Relaxed structures: Cs2MnSnTe4

A uniaxial stress strained Cs2MnSnTe4 along [010]. Positive strain is tensile. The atoms and the rest of the lattice relaxed, so that the only stress is the imposed one.

Cs2MnSnTe4 (Fddd), spin-polarized, relaxed in PBE (VASP):
{"group": "Fddd", "origin": 2, "cell": {"a": 6.809, "b": 15.844, "c": 26.196}, "sites": [["Cs", "16g", 0.125, 0.125, 0.3096], ["Mn", "8b", 0.125, 0.125, 0.625], ["Sn", "8a", 0.125, 0.125, 0.125], ["Te", "32h", 0.1225, 0.2782, 0.8148]]}

Cs2MnSnTe4 (Fddd), spin-polarized, relaxed in BLYP (SIESTA):
{"group": "Fddd", "origin": 2, "cell": {"a": 7.035, "b": 16.144, "c": 26.219}, "sites": [["Cs", "16g", 0.125, 0.125, 0.3092], ["Mn", "8b", 0.125, 0.125, 0.625], ["Sn", "8a", 0.125, 0.125, 0.125], ["Te", "32h", 0.1226, 0.2777, 0.8148]]}

Cs2MnSnTe4 (Fddd), +1.2% uniaxial strain along [010], spin-polarized, relaxed in PBE (VASP):
{"group": "Fddd", "origin": 2, "cell": {"a": 6.794, "b": 16.034, "c": 26.099}, "sites": [["Cs", "16g", 0.125, 0.125, 0.3098], ["Mn", "8b", 0.125, 0.125, 0.625], ["Sn", "8a", 0.125, 0.125, 0.125], ["Te", "32h", 0.1225, 0.2786, 0.8148]]}

Cs2MnSnTe4 (Fddd), +1.2% uniaxial strain along [010], spin-polarized, relaxed in BLYP (SIESTA):
{"group": "Fddd", "origin": 2, "cell": {"a": 7.025, "b": 16.345, "c": 26.051}, "sites": [["Cs", "16g", 0.125, 0.125, 0.3094], ["Mn", "8b", 0.125, 0.125, 0.625], ["Sn", "8a", 0.125, 0.125, 0.125], ["Te", "32h", 0.1224, 0.2781, 0.8146]]}

Cs2MnSnTe4 (Fddd), +2.4% uniaxial strain along [010], spin-polarized, relaxed in PBE (VASP):
{"group": "Fddd", "origin": 2, "cell": {"a": 6.78, "b": 16.224, "c": 26.006}, "sites": [["Cs", "16g", 0.125, 0.125, 0.3099], ["Mn", "8b", 0.125, 0.125, 0.625], ["Sn", "8a", 0.125, 0.125, 0.125], ["Te", "32h", 0.1225, 0.2791, 0.8148]]}

Cs2MnSnTe4 (Fddd), +2.4% uniaxial strain along [010], spin-polarized, relaxed in BLYP (SIESTA):
{"group": "Fddd", "origin": 2, "cell": {"a": 7.02, "b": 16.539, "c": 25.928}, "sites": [["Cs", "16g", 0.125, 0.125, 0.3095], ["Mn", "8b", 0.125, 0.125, 0.625], ["Sn", "8a", 0.125, 0.125, 0.125], ["Te", "32h", 0.1224, 0.2786, 0.8146]]}

Cs2MnSnTe4 (Fddd), +3.6% uniaxial strain along [010], spin-polarized, relaxed in PBE (VASP):
{"group": "Fddd", "origin": 2, "cell": {"a": 6.768, "b": 16.415, "c": 25.907}, "sites": [["Cs", "16g", 0.125, 0.125, 0.3099], ["Mn", "8b", 0.125, 0.125, 0.625], ["Sn", "8a", 0.125, 0.125, 0.125], ["Te", "32h", 0.1224, 0.2797, 0.8147]]}

Cs2MnSnTe4 (Fddd), +3.6% uniaxial strain along [010], spin-polarized, relaxed in BLYP (SIESTA):
{"group": "Fddd", "origin": 2, "cell": {"a": 7.014, "b": 16.733, "c": 25.814}, "sites": [["Cs", "16g", 0.125, 0.125, 0.3097], ["Mn", "8b", 0.125, 0.125, 0.625], ["Sn", "8a", 0.125, 0.125, 0.125], ["Te", "32h", 0.1223, 0.2791, 0.8146]]}

Cs2MnSnTe4 (Fddd), +3.6% uniaxial strain along [010], other dimensions held, spin-polarized, relaxed in PBE (VASP):
{"group": "Fddd", "origin": 2, "cell": {"a": 6.809, "b": 16.415, "c": 26.195}, "sites": [["Cs", "16g", 0.125, 0.125, 0.3094], ["Mn", "8b", 0.125, 0.125, 0.625], ["Sn", "8a", 0.125, 0.125, 0.125], ["Te", "32h", 0.1229, 0.2801, 0.8155]]}

Cs2MnSnTe4 (Fddd), +3.6% uniaxial strain along [010], other dimensions held, spin-polarized, relaxed in BLYP (SIESTA):
{"group": "Fddd", "origin": 2, "cell": {"a": 7.035, "b": 16.733, "c": 26.199}, "sites": [["Cs", "16g", 0.125, 0.125, 0.3089], ["Mn", "8b", 0.125, 0.125, 0.625], ["Sn", "8a", 0.125, 0.125, 0.125], ["Te", "32h", 0.1227, 0.2795, 0.8153]]}
